Relaxed structures: BaAuSbSe3

In BaAuSbSe3, one Sb atom in 4 was replaced by Mg, P or Cd. All runs used one cell of 24 atoms, in which the atoms and the lattice relaxed.

BaAuSbSe3 (P21/m), relaxed in PBEsol:
{"group": "P2_1/m", "cell": {"a": 8.421, "b": 4.062, "c": 9.844, "beta": 109.2}, "sites": [["Au", "2e", 0.3957, 0.25, 0.5005], ["Ba", "2e", 0.0182, 0.75, 0.746], ["Sb", "2e", 0.4098, 0.25, 0.1481], ["Se", "2e", 0.1692, 0.75, 0.0951], ["Se", "2e", 0.2169, 0.75, 0.5081], ["Se", "2e", 0.3433, 0.25, 0.8665]]}

Mg substituting for Sb in BaAuSbSe3 (P21/m), 1 in 4, relaxed in r2SCAN:
24
Lattice="0 -8.3796 0 8.7141 0 -0.3518 6.0226 4.1898 9.1513" pbc="T T T"
Se 7.383 -7.306 0.915
Se 7.383 -3.169 0.915
Sb 5.658 -1.047 1.082
Se 3.504 -7.263 1.233
Mg 5.483 -5.237 1.186
Se 3.504 -3.212 1.233
Ba 9.854 -1.047 1.634
Ba 9.806 -5.237 1.747
Se 5.253 -5.237 4.008
Au 6.591 -3.079 4.217
Au 6.591 0.984 4.217
Se 5.104 -1.047 4.3
Se 9.706 -3.173 4.509
Se 9.706 1.078 4.509
Au 8.221 -5.237 4.636
Au 8.36 -1.047 4.584
Ba 4.8 -3.131 7.035
Ba 4.8 1.036 7.035
Se 11.211 3.142 7.602
Se 11.175 -1.047 7.672
Sb 9.169 -3.064 7.771
Sb 9.169 0.969 7.771
Se 7.198 3.142 7.843
Se 7.211 -1.047 7.941

Mg substituting for Sb in BaAuSbSe3 (P21/m), 1 in 4, relaxed in PBEsol:
24
Lattice="0 -8.3081 0 8.6413 0 -0.1834 6.1425 4.1541 8.9868" pbc="T T T"
Se 7.319 -7.24 1.062
Se 7.319 -3.145 1.062
Sb 5.497 -1.039 1.209
Se 3.471 -7.22 1.332
Mg 5.443 -5.193 1.272
Se 3.471 -3.166 1.332
Ba 9.723 -1.039 1.766
Ba 9.691 -5.193 1.875
Se 5.248 -5.193 4.026
Au 6.637 -3.077 4.086
Au 6.637 1 4.086
Se 5.161 -1.039 4.214
Se 9.682 -3.137 4.586
Se 9.682 1.06 4.586
Au 8.312 -1.039 4.689
Au 8.211 -5.193 4.792
Ba 4.986 -3.11 6.913
Ba 4.986 1.033 6.913
Se 11.299 3.116 7.489
Sb 9.324 -3.056 7.649
Se 11.293 -1.039 7.592
Sb 9.324 0.979 7.649
Se 7.346 3.116 7.685
Se 7.345 -1.039 7.775

P substituting for Sb in BaAuSbSe3 (P21/m), 1 in 4, relaxed in r2SCAN:
24
Lattice="0 -8.2035 0 8.4129 0 -1.2708 4.7793 4.1017 8.9506" pbc="T T T"
Se 7.347 -6.97 -0.207
Se 7.347 -3.284 -0.207
P 5.966 -5.127 0.118
Sb 5.362 -1.025 0.575
Se 3.496 -7.223 0.771
Se 3.496 -3.031 0.771
Ba 1.238 -1.025 2.231
Ba 1.423 -5.127 2.307
Se 9.041 -3.077 3.548
Se 9.041 1.026 3.548
Au 7.502 -5.127 3.783
Au 7.5 -1.025 3.779
Au 5.743 -3.075 3.989
Au 5.743 1.024 3.989
Se 4.211 -5.127 4.148
Se 4.17 -1.025 4.079
Ba 11.837 -3.067 5.392
Ba 11.837 1.016 5.392
Se 9.728 -1.025 6.97
Se 9.696 3.076 6.96
Sb 7.526 -3.088 7.218
Sb 7.526 1.037 7.218
Se 5.824 -1.025 7.914
Se 5.707 3.076 7.87

P substituting for Sb in BaAuSbSe3 (P21/m), 1 in 4, relaxed in PBEsol:
24
Lattice="0 -8.0979 0 8.2793 0 -1.269 4.6694 4.0489 8.7126" pbc="T T T"
Se 7.202 -6.899 -0.217
Se 7.202 -3.223 -0.217
P 5.768 -5.061 0.143
Sb 5.307 -1.012 0.605
Se 3.45 -7.077 0.731
Se 3.45 -3.046 0.731
Ba 1.367 -5.061 2.22
Ba 1.249 -1.012 2.15
Se 8.92 -3.034 3.428
Se 8.92 1.01 3.428
Au 7.413 -5.061 3.713
Au 7.407 -1.012 3.692
Au 5.666 -3.038 3.921
Se 4.112 -1.012 3.938
Au 5.666 1.013 3.921
Se 4.141 -5.061 4.009
Ba 11.628 -3.029 5.231
Ba 11.628 1.004 5.231
Se 9.498 -1.012 6.718
Se 9.488 3.037 6.731
Sb 7.354 -3.05 6.92
Sb 7.354 1.026 6.92
Se 5.642 -1.012 7.703
Se 5.554 3.037 7.677

Cd substituting for Sb in BaAuSbSe3 (P21/m), 1 in 4, relaxed in r2SCAN:
24
Lattice="0 -8.3523 0 8.2716 0 -1.1419 4.8776 4.1761 9.1807" pbc="T T T"
Se 7.275 -7.322 0.069
Se 7.275 -3.119 0.069
Cd 5.511 -5.22 0.295
Sb 5.615 -1.044 0.592
Se 3.47 -7.204 0.836
Se 3.47 -3.236 0.836
Ba 1.401 -1.044 2.205
Ba 1.277 -5.22 2.254
Se 8.892 -3.159 3.777
Se 8.892 1.071 3.777
Au 7.44 -5.22 3.939
Au 7.513 -1.044 3.928
Au 5.722 -3.109 4.117
Au 5.722 1.021 4.117
Se 4.328 -5.22 4.248
Se 4.289 -1.044 4.27
Ba 11.799 -3.137 5.832
Ba 11.799 1.049 5.832
Se 9.578 -1.044 6.923
Se 9.707 3.132 7.269
Sb 7.6 -3.092 7.523
Sb 7.6 1.004 7.523
Se 5.792 -1.044 8.108
Se 5.826 3.132 8.125

Cd substituting for Sb in BaAuSbSe3 (P21/m), 1 in 4, relaxed in PBEsol:
24
Lattice="0 -8.2644 0 8.1205 0 -1.2095 4.6786 4.1322 8.9282" pbc="T T T"
Se 7.165 -7.242 -0.055
Se 7.165 -3.089 -0.055
Cd 5.426 -5.165 0.207
Sb 5.486 -1.033 0.59
Se 3.423 -7.136 0.782
Se 3.423 -3.194 0.782
Ba 1.259 -5.165 2.195
Ba 1.369 -1.033 2.161
Se 8.711 -3.123 3.581
Se 8.711 1.057 3.581
Au 7.281 -5.165 3.785
Au 7.329 -1.033 3.766
Au 5.583 -3.089 4.018
Au 5.583 1.022 4.018
Se 4.177 -5.165 4.132
Se 4.164 -1.033 4.137
Ba 11.471 -3.104 5.575
Ba 11.471 1.038 5.575
Se 9.247 -1.033 6.605
Se 9.394 3.099 6.993
Sb 7.318 -3.078 7.207
Sb 7.318 1.011 7.207
Se 5.544 -1.033 7.907
Se 5.57 3.099 7.93
